Relaxed structures: InGa2Bi3

One point defect at a time was put into InGa2Bi3: Bi-on-Ga antisite (site 2 of 2); Bi vacancy (next to 4 Ga); Bi vacancy (next to 3 Ga and 1 In). The perfect cell has 24 atoms. Its lattice was held, and the atoms relaxed.

A neutral Bi-on-Ga antisite (site 2 of 2) in InGa2Bi3 (P3m1), 24-atom cell, relaxed in PBE (VASP):
{"group": "P3m1", "cell": {"a": 9.298, "c": 11.467}, "sites": [["Bi", "1a", 0, 0, 0.4131], ["Bi", "1a", 0, 0, 0.6808], ["Bi", "1b", "1/3", "2/3", 0.3384], ["Bi", "1c", "2/3", "1/3", 0.9794], ["Bi", "3d", 0.0008, 0.5004, 0.6696], ["Bi", "3d", 0.1658, 0.3316, 0.9898], ["Bi", "3d", 0.3695, 0.1848, 0.3389], ["Ga", "1c", "2/3", "1/3", 0.7385], ["Ga", "3d", 0.0103, 0.5052, 0.4285], ["Ga", "3d", 0.1684, 0.3369, 0.7473], ["In", "1b", "1/3", "2/3", 0.081], ["In", "3d", 0.3387, 0.1693, 0.0821]]}

A neutral Bi vacancy (next to 4 Ga) in InGa2Bi3 (P3m1), 24-atom cell, relaxed in PBE (VASP):
23
Lattice="9.2981 0 0 -4.6491 8.0524 0 0 0 11.4669" pbc="T T T"
In 0 2.483 1.01
In -2.505 6.829 1.011
In 2.448 6.785 0.988
In 4.678 2.711 1.054
Bi -0.097 2.583 4.003
Bi -2.471 6.696 4.004
Bi 2.327 6.724 4
Bi 4.271 2.479 4.054
Ga -0.072 5.339 4.637
Ga 6.754 1.412 4.808
Ga 4.589 5.162 4.808
Ga 1.964 1.148 5.486
Bi -0.11 5.319 7.525
Bi 7.099 1.356 7.619
Bi 4.713 5.487 7.619
Ga 0.525 0.315 7.907
Ga 6.884 3.987 8.652
Ga 2.325 4.568 8.699
Ga 0.462 7.801 8.703
Bi 0.012 0.017 10.901
Bi 2.296 4.026 11.419
Bi -0.017 8.04 11.424
Bi -2.255 4.078 11.458

A neutral Bi vacancy (next to 3 Ga and 1 In) in InGa2Bi3 (P3m1), 24-atom cell, relaxed in PBE (VASP):
{"group": "P3m1", "cell": {"a": 9.298, "c": 11.467}, "sites": [["Bi", "1b", "1/3", "2/3", 0.9809], ["Bi", "1c", "2/3", "1/3", 0.6666], ["Bi", "3d", 0.1653, 0.3307, 0.6503], ["Bi", "3d", 0.2707, 0.1354, 0.9852], ["Bi", "3d", 0.5037, 0.0074, 0.3212], ["Ga", "1b", "1/3", "2/3", 0.7371], ["Ga", "1c", "2/3", "1/3", 0.4199], ["Ga", "3d", 0.1736, 0.3471, 0.4056], ["Ga", "3d", 0.3291, 0.1645, 0.7441], ["In", "1a", 0, 0, 0.3682], ["In", "3d", 0.5119, 0.0239, 0.0545]]}
